Relaxed structures: TiAu8

In TiAu8, every Ti atom was replaced by Zr or Hf. Each began in the structure of TiAu8, and the atoms and the lattice relaxed within its symmetry.

TiAu8 (I4/mmm), relaxed in r2SCAN (VASP):
{"group": "I4/mmm", "cell": {"a": 8.945, "c": 3.922}, "sites": [["Au", "8h", 0.1604, 0.1604, 0.5], ["Au", "8i", 0, 0.3295, 0], ["Ti", "2a", 0, 0, 0]]}

TiAu8 (I4/mmm), relaxed in PBEsol (Quantum ESPRESSO):
{"group": "I4/mmm", "cell": {"a": 8.8, "c": 3.915}, "sites": [["Au", "8h", 0.1611, 0.1611, 0.5], ["Au", "8i", 0, 0.3298, 0], ["Ti", "2a", 0, 0, 0]]}

ZrAu8 (I4/mmm), relaxed in PBEsol (Quantum ESPRESSO):
{"group": "I4/mmm", "cell": {"a": 8.82, "c": 4.03}, "sites": [["Au", "8h", 0.1642, 0.1642, 0.5], ["Au", "8i", 0, 0.3316, 0], ["Zr", "2a", 0, 0, 0]]}

HfAu8 (I4/mmm), relaxed in r2SCAN (VASP):
{"group": "I4/mmm", "cell": {"a": 8.944, "c": 4.028}, "sites": [["Au", "8h", 0.1624, 0.1624, 0.5], ["Au", "8i", 0, 0.3298, 0], ["Hf", "2a", 0, 0, 0]]}

HfAu8 (I4/mmm), relaxed in PBEsol (Quantum ESPRESSO):
{"group": "I4/mmm", "cell": {"a": 8.81, "c": 4.017}, "sites": [["Au", "8h", 0.1634, 0.1634, 0.5], ["Au", "8i", 0, 0.3308, 0], ["Hf", "2a", 0, 0, 0]]}
